Relaxed structures: ZrTiZn4

One point defect at a time was put into ZrTiZn4: Zn vacancy; Zr vacancy; Ti-on-Zr antisite. The perfect cell has 24 atoms. Its lattice was held, and the atoms relaxed.

ZrTiZn4 (F-43m), spin-polarized, relaxed in r2SCAN:
{"group": "F-43m", "cell": {"a": 7.222}, "sites": [["Ti", "4d", 0.25, 0.25, 0.75], ["Zn", "16e", 0.1248, 0.1248, 0.3752], ["Zr", "4a", 0, 0, 0]]}

ZrTiZn4 (F-43m), spin-polarized, relaxed in PBEsol:
{"group": "F-43m", "cell": {"a": 7.159}, "sites": [["Ti", "4d", 0.25, 0.25, 0.75], ["Zn", "16e", 0.1248, 0.1248, 0.3752], ["Zr", "4a", 0, 0, 0]]}

ZrTiZn4 (F-43m), spin-polarized, relaxed in r2SCAN+D3(BJ):
{"group": "F-43m", "cell": {"a": 7.171}, "sites": [["Ti", "4d", 0.25, 0.25, 0.75], ["Zn", "16e", 0.1248, 0.1248, 0.3752], ["Zr", "4a", 0, 0, 0]]}

A neutral Zn vacancy in ZrTiZn4 (F-43m), 24-atom cell, spin-polarized, relaxed in r2SCAN:
{"group": "R3m", "cell": {"a": 10.213, "c": 12.508}, "sites": [["Ti", "3a", 0, 0, 0.251], ["Ti", "9b", 0.1701, 0.3402, 0.5825], ["Zn", "9b", 0.0821, 0.1642, 0.786], ["Zn", "9b", 0.1636, 0.0818, 0.464], ["Zn", "9b", 0.1669, 0.3338, 0.9584], ["Zn", "18c", 0.0822, 0.4152, 0.7918], ["Zr", "3a", 0, 0, 0.9987], ["Zr", "9b", 0.0023, 0.5012, 0.0008]]}

A neutral Zn vacancy in ZrTiZn4 (F-43m), 24-atom cell, spin-polarized, relaxed in PBEsol:
{"group": "R3m", "cell": {"a": 10.125, "c": 12.4}, "sites": [["Ti", "3a", 0, 0, 0.2513], ["Ti", "9b", 0.1708, 0.3416, 0.5827], ["Zn", "9b", 0.0005, 0.5003, 0.6248], ["Zn", "9b", 0.0822, 0.1644, 0.7835], ["Zn", "9b", 0.1634, 0.0817, 0.4662], ["Zn", "18c", 0.0823, 0.4153, 0.7919], ["Zr", "3a", 0, 0, 0.9981], ["Zr", "9b", 0.0041, 0.502, 0.0009]]}

A neutral Zn vacancy in ZrTiZn4 (F-43m), 24-atom cell, spin-polarized, relaxed in r2SCAN+D3(BJ):
{"group": "R3m", "cell": {"a": 10.142, "c": 12.421}, "sites": [["Ti", "3a", 0, 0, 0.2512], ["Ti", "9b", 0.17, 0.3399, 0.5825], ["Zn", "9b", 0.0821, 0.1642, 0.7856], ["Zn", "9b", 0.1634, 0.0817, 0.4643], ["Zn", "9b", 0.1669, 0.3337, 0.9584], ["Zn", "18c", 0.0823, 0.4152, 0.7918], ["Zr", "3a", 0, 0, 0.9987], ["Zr", "9b", 0.0021, 0.501, 0.0007]]}

A neutral Zr vacancy in ZrTiZn4 (F-43m), 24-atom cell, spin-polarized, relaxed in r2SCAN:
{"group": "P-43m", "cell": {"a": 7.222}, "sites": [["Ti", "4e", 0.2467, 0.2467, 0.7533], ["Zn", "4e", 0.3755, 0.3755, 0.3755], ["Zn", "12i", 0.125, 0.125, 0.3753], ["Zr", "3c", 0, 0.5, 0.5]]}

A neutral Zr vacancy in ZrTiZn4 (F-43m), 24-atom cell, spin-polarized, relaxed in PBEsol:
{"group": "P-43m", "cell": {"a": 7.159}, "sites": [["Ti", "4e", 0.2448, 0.2448, 0.7552], ["Zn", "4e", 0.3755, 0.3755, 0.3755], ["Zn", "12i", 0.1248, 0.1248, 0.375], ["Zr", "3c", 0, 0.5, 0.5]]}

A neutral Zr vacancy in ZrTiZn4 (F-43m), 24-atom cell, spin-polarized, relaxed in r2SCAN+D3(BJ):
{"group": "P-43m", "cell": {"a": 7.171}, "sites": [["Ti", "4e", 0.2463, 0.2463, 0.7537], ["Zn", "4e", 0.3754, 0.3754, 0.3754], ["Zn", "12i", 0.1247, 0.1247, 0.3747], ["Zr", "3c", 0, 0.5, 0.5]]}

A neutral Ti-on-Zr antisite in ZrTiZn4 (F-43m), 24-atom cell, spin-polarized, relaxed in r2SCAN:
{"group": "P-43m", "cell": {"a": 7.222}, "sites": [["Ti", "1a", 0, 0, 0], ["Ti", "4e", 0.2469, 0.2469, 0.7531], ["Zn", "4e", 0.3749, 0.3749, 0.3749], ["Zn", "12i", 0.1237, 0.1237, 0.3729], ["Zr", "3c", 0, 0.5, 0.5]]}

A neutral Ti-on-Zr antisite in ZrTiZn4 (F-43m), 24-atom cell, spin-polarized, relaxed in PBEsol:
{"group": "P-43m", "cell": {"a": 7.159}, "sites": [["Ti", "1a", 0, 0, 0], ["Ti", "4e", 0.2465, 0.2465, 0.7535], ["Zn", "4e", 0.3749, 0.3749, 0.3749], ["Zn", "12i", 0.1236, 0.1236, 0.3728], ["Zr", "3c", 0, 0.5, 0.5]]}

A neutral Ti-on-Zr antisite in ZrTiZn4 (F-43m), 24-atom cell, spin-polarized, relaxed in r2SCAN+D3(BJ):
{"group": "P-43m", "cell": {"a": 7.171}, "sites": [["Ti", "1a", 0, 0, 0], ["Ti", "4e", 0.247, 0.247, 0.753], ["Zn", "4e", 0.3749, 0.3749, 0.3749], ["Zn", "12i", 0.1236, 0.1236, 0.3728], ["Zr", "3c", 0, 0.5, 0.5]]}
